Na5Ga2 (R-3m)

This crystal was modelled from Na5Sn2 (R-3m) by replacing Sn by Ga.

We optimised the atoms and lattice with plane-wave r2SCAN, keeping the symmetry. For comparison we relaxed it with the hybrid HSE06, PBEsol and the machine-learned potential SevenNet-0.

Computing times, on virtual CPUs of a shared AMD EPYC server
Method | k-points | One run
r2SCAN | 8×8×8 | 48 s on 1 CPU
PBEsol | 8×8×8 | 34 s on 1 CPU
HSE06 | 7×7×7 | 66 s on 8 CPUs
SevenNet-0 | n/a | under 1 s on 1 CPU
One run is the wall time to compute the 7-atom cell from scratch, at fixed geometry with those k-points, plus any analysis of its bands, orbitals and charges, which differs between methods.

HSE06 tends to make a metal's bands too wide and its moments too large, so a GGA is often nearer to measurement. The density of states is a broadened average over interpolated bands, and can be 20% or more from the value at the Fermi level itself.

data_Na5Ga2
_symmetry_space_group_name_H-M 'R-3m'
_symmetry_Int_Tables_number 166
_cell_length_a 5.358
_cell_length_b 5.358
_cell_length_c 21.421
_cell_angle_alpha 90
_cell_angle_beta 90
_cell_angle_gamma 120
loop_
_atom_site_label
_atom_site_fract_x
_atom_site_fract_y
_atom_site_fract_z
Na1 0 0 0
Na2 0 0 0.1467
Na3 0 0 0.2914
Ga1 0 0 0.442

At 0 K, PBEsol finds an imaginary vibration in a supercell of 56 atoms, which may only come from too few k-points.

Property | r2SCAN | HSE06 | PBEsol | SevenNet-0
Formation energy (eV/atom) | −0.028 | 0.000 | 0.007 | −0.016
Volume per atom (Å³) | 25.36 | 26.19 | 25.44 | 26.51
Bulk modulus (GPa) | n/a | 15 | 15 | 15
Density of states at E_F (states/eV per atom) | 0.44 | 0.40 | 0.49 | n/a
Shear modulus (GPa) | n/a | n/a | 6 | 5
Highest phonon at Γ (cm⁻¹) | n/a | 174 | 174 | 150

It has no band gap in r2SCAN, and the states at the Fermi level are mainly Ga p. It has none in HSE06 either.